Computed properties of GeSnSi2O8 (P3)

GeSnSi2O8 was built from GeSi3O8 (P3; itself made from SiO2 by substitution) by replacing 33.3% of the Si by Sn in an ordered pattern.

How was it computed?
PBE: plane-wave DFT (VASP), gave the structure
HSE06@PBE: hybrid DFT (GPAW), at the PBE geometry
MACE-MPA-0+D3(BJ): machine-learned potential, relaxed for itself

Computing times, on virtual CPUs of a shared server
Method | k-points | One run
PBE (VASP) | 6×6×3 | not given
LAK (VASP) | 6×6×3 | not given
HSE06@PBE (GPAW) | 3×3×2 | 2.9 min on 4 CPUs
MACE-MPA-0+D3(BJ) | n/a | under 1 s on 1 CPU
One run is the wall time to compute the 12-atom cell from scratch, at fixed geometry with those k-points, plus any analysis of its bands, orbitals and charges, which differs between methods.

A machine-learned potential finds that this structure, once disturbed, distorts and gains at least 19 meV per atom.

Where are the atoms?
The crystal is trigonal (P3). Its primitive cell in POSCAR format:
GeSnSi2O8
1.0
2.6422 0 4.5764
-5.2844 0 0
0 -9.2594 0
O Sn Si Ge
8 1 2 1
Direct
0.0235 0.3517 0.0087
0.466 0.4659 0.4946
0.5341 0.0001 0.4946
0.6483 0.6718 0.0087
0.9999 0.534 0.4946
0.6667 0.3333 0.727
0.3333 0.6667 0.2628
0.3282 0.9765 0.0087
0.6667 0.3333 0.935
0.6667 0.3333 0.5524
0.3333 0.6667 0.4376
0.3333 0.6667 0.0755

What does the calculation predict?
Property | Method and value
Band gap (eV) | PBE gives 2.77, HSE06@PBE gives 4.58
Formation energy (eV/atom) | PBE gives −2.112, MACE-MPA-0+D3(BJ) gives −2.285
Volume per atom (Å³) | PBE gives 18.66, MACE-MPA-0+D3(BJ) gives 18.29
Harmonic-mean electron mass (m_e) | PBE gives 0.577

In PBE the gap is direct; the valence edge is mainly O p; the conduction edge is mainly O p, Sn s and O s.

What is known of its stability?
At 0 K, MACE-MPA-0+D3(BJ) finds it unstable, with imaginary vibration at the zone centre (down to 87i cm⁻¹).